Relaxed structures: Mo4S5SeTe2

Hydrostatic pressure was applied to Mo4S5SeTe2. The atoms and the lattice relaxed at each pressure.

Mo4S5SeTe2 (P3m1), relaxed in PBE+D3(BJ) (GPAW):
{"group": "P3m1", "cell": {"a": 3.248, "c": 24.984}, "sites": [["Mo", "1b", "1/3", "2/3", 0.3881], ["Mo", "1b", "1/3", "2/3", 0.8695], ["Mo", "1c", "2/3", "1/3", 0.1297], ["Mo", "1c", "2/3", "1/3", 0.6222], ["S", "1b", "1/3", "2/3", 0.1898], ["S", "1b", "1/3", "2/3", 0.5615], ["S", "1c", "2/3", "1/3", 0.4478], ["S", "1c", "2/3", "1/3", 0.8082], ["S", "1c", "2/3", "1/3", 0.9307], ["Se", "1b", "1/3", "2/3", 0.6901], ["Te", "1b", "1/3", "2/3", 0.052], ["Te", "1c", "2/3", "1/3", 0.3103]]}

Mo4S5SeTe2 (P3m1), at 1 GPa, relaxed in PBE+D3(BJ) (GPAW):
{"group": "P3m1", "cell": {"a": 3.237, "c": 24.705}, "sites": [["Mo", "1b", "1/3", "2/3", 0.3883], ["Mo", "1b", "1/3", "2/3", 0.8693], ["Mo", "1c", "2/3", "1/3", 0.1297], ["Mo", "1c", "2/3", "1/3", 0.6223], ["S", "1b", "1/3", "2/3", 0.1905], ["S", "1b", "1/3", "2/3", 0.5609], ["S", "1c", "2/3", "1/3", 0.4488], ["S", "1c", "2/3", "1/3", 0.8073], ["S", "1c", "2/3", "1/3", 0.9313], ["Se", "1b", "1/3", "2/3", 0.691], ["Te", "1b", "1/3", "2/3", 0.0511], ["Te", "1c", "2/3", "1/3", 0.3096]]}

Mo4S5SeTe2 (P3m1), at 2 GPa, relaxed in PBE+D3(BJ) (GPAW):
{"group": "P3m1", "cell": {"a": 3.226, "c": 24.484}, "sites": [["Mo", "1b", "1/3", "2/3", 0.3885], ["Mo", "1b", "1/3", "2/3", 0.8692], ["Mo", "1c", "2/3", "1/3", 0.1296], ["Mo", "1c", "2/3", "1/3", 0.6225], ["S", "1b", "1/3", "2/3", 0.191], ["S", "1b", "1/3", "2/3", 0.5604], ["S", "1c", "2/3", "1/3", 0.4495], ["S", "1c", "2/3", "1/3", 0.8065], ["S", "1c", "2/3", "1/3", 0.9318], ["Se", "1b", "1/3", "2/3", 0.6918], ["Te", "1b", "1/3", "2/3", 0.0502], ["Te", "1c", "2/3", "1/3", 0.3089]]}

Mo4S5SeTe2 (P3m1), at 3 GPa, relaxed in PBE+D3(BJ) (GPAW):
{"group": "P3m1", "cell": {"a": 3.216, "c": 24.298}, "sites": [["Mo", "1b", "1/3", "2/3", 0.3886], ["Mo", "1b", "1/3", "2/3", 0.8691], ["Mo", "1c", "2/3", "1/3", 0.1296], ["Mo", "1c", "2/3", "1/3", 0.6225], ["S", "1b", "1/3", "2/3", 0.1916], ["S", "1b", "1/3", "2/3", 0.5599], ["S", "1c", "2/3", "1/3", 0.4501], ["S", "1c", "2/3", "1/3", 0.8059], ["S", "1c", "2/3", "1/3", 0.9322], ["Se", "1b", "1/3", "2/3", 0.6924], ["Te", "1b", "1/3", "2/3", 0.0496], ["Te", "1c", "2/3", "1/3", 0.3084]]}

Mo4S5SeTe2 (P3m1), at 4 GPa, relaxed in PBE+D3(BJ) (GPAW):
{"group": "P3m1", "cell": {"a": 3.207, "c": 24.141}, "sites": [["Mo", "1b", "1/3", "2/3", 0.3887], ["Mo", "1b", "1/3", "2/3", 0.869], ["Mo", "1c", "2/3", "1/3", 0.1296], ["Mo", "1c", "2/3", "1/3", 0.6225], ["S", "1b", "1/3", "2/3", 0.192], ["S", "1b", "1/3", "2/3", 0.5595], ["S", "1c", "2/3", "1/3", 0.4507], ["S", "1c", "2/3", "1/3", 0.8053], ["S", "1c", "2/3", "1/3", 0.9326], ["Se", "1b", "1/3", "2/3", 0.6929], ["Te", "1b", "1/3", "2/3", 0.049], ["Te", "1c", "2/3", "1/3", 0.308]]}
